Relaxed structures: SrCaMgAsSb

Films of SrCaMgAsSb with (100) faces were cut to different thicknesses. Each has the bulk's composition, and bare surfaces. Indices refer to the conventional cell of the ordered crystal (Cmc21). The in-plane lattice was held at the bulk's, and all atoms relaxed.

The (100) surface of SrCaMgAsSb (Cmc21), 4.5 Å film, relaxed in HSE06:
20
Lattice="7.6766 0 0 0 17.1487 0 0 0 15.2398" pbc="T T F"
Mg 2.103 1.075 6.395
Mg 5.941 16.074 6.395
Ca 0.954 8.368 6.483
Ca 4.793 8.78 6.483
As 6.674 6.352 6.592
As 2.835 10.797 6.592
Sb 6.919 1.598 6.66
Sb 3.081 15.551 6.66
Sr 4.727 4.147 7.191
Sr 0.888 13.001 7.191
Sr 0.888 4.427 8.049
Sr 4.727 12.722 8.049
As 2.835 2.222 8.648
Sb 3.081 6.977 8.58
Sb 6.919 10.172 8.58
As 6.674 14.927 8.648
Ca 4.793 0.206 8.756
Mg 5.941 7.499 8.844
Mg 2.103 9.649 8.844
Ca 0.954 16.943 8.756

The (100) surface of SrCaMgAsSb (Cmc21), 4.5 Å film, relaxed in PBEsol:
20
Lattice="7.5448 0 0 0 16.9719 0 0 0 15.2398" pbc="T T F"
Mg 2.092 1.077 6.388
Mg 5.864 15.895 6.388
Ca 0.96 8.285 6.487
Ca 4.732 8.687 6.487
As 6.568 6.285 6.582
As 2.795 10.687 6.582
Sb 6.787 1.608 6.677
Sb 3.014 15.364 6.677
Sr 4.604 4.126 7.155
Sr 0.831 12.846 7.155
Sr 0.831 4.36 8.085
Sr 4.604 12.612 8.085
Sb 3.014 6.878 8.563
Sb 6.787 10.094 8.563
As 2.795 2.201 8.658
As 6.568 14.771 8.658
Ca 4.732 0.201 8.753
Ca 0.96 16.771 8.753
Mg 5.864 7.409 8.852
Mg 2.092 9.563 8.852

The (100) surface of SrCaMgAsSb (Cmc21), 4.5 Å film, relaxed in r2SCAN:
20
Lattice="7.6693 0 0 0 17.1628 0 0 0 15.2398" pbc="T T F"
Mg 2.098 1.077 6.399
Mg 5.933 16.086 6.399
Ca 0.959 8.371 6.481
Ca 4.794 8.791 6.481
As 6.673 6.362 6.598
As 2.839 10.801 6.598
Sb 6.912 1.6 6.666
Sb 3.077 15.563 6.666
Sr 4.714 4.157 7.172
Sr 0.88 13.006 7.172
Sr 0.88 4.425 8.068
Sr 4.714 12.738 8.068
As 2.839 2.22 8.642
Sb 3.077 6.982 8.574
Sb 6.912 10.181 8.574
As 6.673 14.943 8.642
Ca 4.794 0.21 8.759
Mg 5.933 7.504 8.841
Mg 2.098 9.659 8.841
Ca 0.959 16.953 8.759

The (100) surface of SrCaMgAsSb (Cmc21), 6.7 Å film, relaxed in HSE06:
30
Lattice="7.6766 0 0 0 17.1487 0 0 0 17.4795" pbc="T T F"
As 6.78 6.318 6.332
As 2.942 10.831 6.332
Sb 6.856 1.479 6.426
Sb 3.018 15.669 6.426
Mg 1.957 1.151 6.459
Mg 5.795 15.998 6.459
Sr 4.641 4.27 6.633
Ca 1.139 8.286 6.616
Ca 4.977 8.862 6.616
Sr 0.802 12.879 6.633
Ca 4.75 0.537 8.74
As 2.896 2.598 8.74
Sr 0.373 4.12 8.74
Sb 3.246 7.032 8.74
Mg 6.284 7.044 8.74
Mg 2.445 10.105 8.74
Sb 7.084 10.117 8.74
Sr 4.211 13.029 8.74
As 6.734 14.551 8.74
Ca 0.911 16.611 8.74
Sr 4.641 4.27 10.846
Sr 0.802 12.879 10.846
Ca 1.139 8.286 10.863
Ca 4.977 8.862 10.863
Mg 1.957 1.151 11.02
Mg 5.795 15.998 11.02
Sb 6.856 1.479 11.054
As 6.78 6.318 11.147
As 2.942 10.831 11.147
Sb 3.018 15.669 11.054

The (100) surface of SrCaMgAsSb (Cmc21), 6.7 Å film, relaxed in PBEsol:
30
Lattice="7.5448 0 0 0 16.9719 0 0 0 17.4795" pbc="T T F"
As 6.685 6.241 6.33
As 2.912 10.731 6.33
Mg 1.95 1.151 6.437
Mg 5.723 15.821 6.437
Sb 6.716 1.505 6.455
Sb 2.943 15.467 6.455
Ca 1.15 8.205 6.617
Ca 4.922 8.766 6.617
Sr 4.498 4.273 6.661
Sr 0.725 12.699 6.661
Ca 4.667 0.49 8.74
As 2.846 2.56 8.74
Sr 0.3 3.989 8.74
Sb 3.212 6.956 8.74
Mg 6.237 6.975 8.74
Mg 2.465 9.997 8.74
Sb 6.984 10.016 8.74
Sr 4.073 12.983 8.74
As 6.618 14.412 8.74
Ca 0.894 16.482 8.74
Sr 4.498 4.273 10.819
Sr 0.725 12.699 10.819
Ca 1.15 8.205 10.862
Ca 4.922 8.766 10.862
Mg 1.95 1.151 11.043
Sb 6.716 1.505 11.024
Sb 2.943 15.467 11.024
Mg 5.723 15.821 11.043
As 6.685 6.241 11.15
As 2.912 10.731 11.15

The (100) surface of SrCaMgAsSb (Cmc21), 6.7 Å film, relaxed in r2SCAN:
30
Lattice="7.6693 0 0 0 17.1628 0 0 0 17.4795" pbc="T T F"
As 6.78 6.319 6.346
As 2.946 10.844 6.346
Sb 6.848 1.48 6.439
Sb 3.014 15.683 6.439
Mg 1.957 1.159 6.464
Mg 5.792 16.004 6.464
Sr 4.63 4.271 6.62
Ca 1.142 8.289 6.616
Ca 4.977 8.874 6.616
Sr 0.795 12.892 6.62
Ca 4.747 0.539 8.74
As 2.897 2.595 8.74
Sr 0.365 4.112 8.74
Sb 3.244 7.049 8.74
Mg 6.267 7.05 8.74
Mg 2.432 10.113 8.74
Sb 7.079 10.114 8.74
Sr 4.2 13.05 8.74
As 6.731 14.568 8.74
Ca 0.913 16.624 8.74
Sr 4.63 4.271 10.859
Ca 1.142 8.289 10.863
Ca 4.977 8.874 10.863
Sr 0.795 12.892 10.859
Mg 1.957 1.159 11.015
Sb 6.848 1.48 11.041
Sb 3.014 15.683 11.041
Mg 5.792 16.004 11.015
As 6.78 6.319 11.133
As 2.946 10.844 11.133

The (100) surface of SrCaMgAsSb (Cmc21), 9.0 Å film, relaxed in HSE06:
40
Lattice="7.6766 0 0 0 17.1487 0 0 0 19.7193" pbc="T T F"
Sb 6.998 1.36 6.443
Sb 3.16 15.789 6.443
Mg 2.102 1.227 6.514
As 6.807 6.275 6.456
As 2.969 10.874 6.456
Mg 5.941 15.922 6.514
Sr 4.329 4.697 6.695
Ca 1.165 8.263 6.681
Ca 5.003 8.885 6.681
Sr 0.491 12.452 6.695
As 2.993 2.786 8.606
Sr 0.125 3.836 8.557
Sr 3.963 13.312 8.557
As 6.832 14.363 8.606
Ca 4.894 0.662 8.717
Ca 1.055 16.487 8.717
Sb 3.282 7.219 8.759
Sb 7.121 9.93 8.759
Mg 6.219 7.016 8.868
Mg 2.381 10.133 8.868
Mg 2.381 1.558 10.851
Mg 6.219 15.59 10.851
Sb 7.121 1.355 10.961
Ca 1.055 7.913 11.002
Ca 4.894 9.236 11.002
Sb 3.282 15.793 10.961
As 6.832 5.788 11.113
As 2.993 11.361 11.113
Sr 3.963 4.738 11.163
Sr 0.125 12.411 11.163
Ca 5.003 0.311 13.038
Sr 0.491 3.878 13.024
Sr 4.329 13.271 13.024
Ca 1.165 16.838 13.038
Mg 5.941 7.348 13.205
Mg 2.102 9.801 13.205
As 2.969 2.299 13.264
Sb 3.16 7.215 13.276
Sb 6.998 9.934 13.276
As 6.807 14.849 13.264

The (100) surface of SrCaMgAsSb (Cmc21), 9.0 Å film, relaxed in PBEsol:
40
Lattice="7.5448 0 0 0 16.9719 0 0 0 19.7193" pbc="T T F"
As 6.712 6.196 6.449
As 2.94 10.776 6.449
Mg 2.072 1.223 6.508
Sb 6.832 1.398 6.476
Sb 3.06 15.574 6.476
Mg 5.845 15.749 6.508
Sr 4.26 4.613 6.699
Ca 1.15 8.196 6.672
Ca 4.923 8.776 6.672
Sr 0.487 12.359 6.699
As 2.954 2.74 8.625
Sr 0.129 3.821 8.589
Sr 3.902 13.151 8.589
As 6.726 14.231 8.625
Ca 4.806 0.608 8.741
Sb 3.205 7.117 8.747
Sb 6.977 9.855 8.747
Ca 1.034 16.364 8.741
Mg 6.127 6.949 8.85
Mg 2.355 10.023 8.85
Mg 2.355 1.537 10.87
Mg 6.127 15.435 10.87
Sb 6.977 1.369 10.972
Ca 1.034 7.878 10.979
Ca 4.806 9.094 10.979
Sb 3.205 15.603 10.972
Sr 3.902 4.665 11.13
As 6.726 5.746 11.094
As 2.954 11.226 11.094
Sr 0.129 12.307 11.13
Ca 4.923 0.29 13.047
Sr 0.487 3.873 13.02
Sr 4.26 13.099 13.02
Ca 1.15 16.682 13.047
Sb 3.06 7.088 13.243
Mg 5.845 7.263 13.211
Mg 2.072 9.709 13.211
Sb 6.832 9.884 13.243
As 2.94 2.29 13.27
As 6.712 14.682 13.27

The (100) surface of SrCaMgAsSb (Cmc21), 9.0 Å film, relaxed in r2SCAN:
40
Lattice="7.6693 0 0 0 17.1628 0 0 0 19.7193" pbc="T T F"
Mg 2.094 1.227 6.518
Sb 6.982 1.366 6.457
As 6.809 6.273 6.469
As 2.974 10.889 6.469
Sb 3.147 15.797 6.457
Mg 5.929 15.935 6.518
Sr 4.333 4.674 6.679
Ca 1.163 8.268 6.678
Ca 4.998 8.895 6.678
Sr 0.498 12.488 6.679
As 2.993 2.774 8.611
Sr 0.132 3.85 8.561
Sr 3.966 13.313 8.561
As 6.828 14.388 8.611
Ca 4.891 0.661 8.728
Sb 3.277 7.224 8.748
Sb 7.112 9.939 8.748
Ca 1.056 16.502 8.728
Mg 6.205 7.022 8.865
Mg 2.37 10.14 8.865
Mg 2.37 1.559 10.854
Mg 6.205 15.604 10.854
Sb 7.112 1.358 10.971
Ca 1.056 7.921 10.991
Ca 4.891 9.242 10.991
Sb 3.277 15.805 10.971
As 6.828 5.807 11.109
As 2.993 11.356 11.109
Sr 3.966 4.731 11.158
Sr 0.132 12.431 11.158
Ca 4.998 0.313 13.041
Sr 0.498 3.907 13.041
Sr 4.333 13.256 13.041
Ca 1.163 16.849 13.041
Mg 5.929 7.354 13.201
Mg 2.094 9.809 13.201
As 2.974 2.308 13.25
Sb 3.147 7.215 13.263
Sb 6.982 9.947 13.263
As 6.809 14.855 13.25
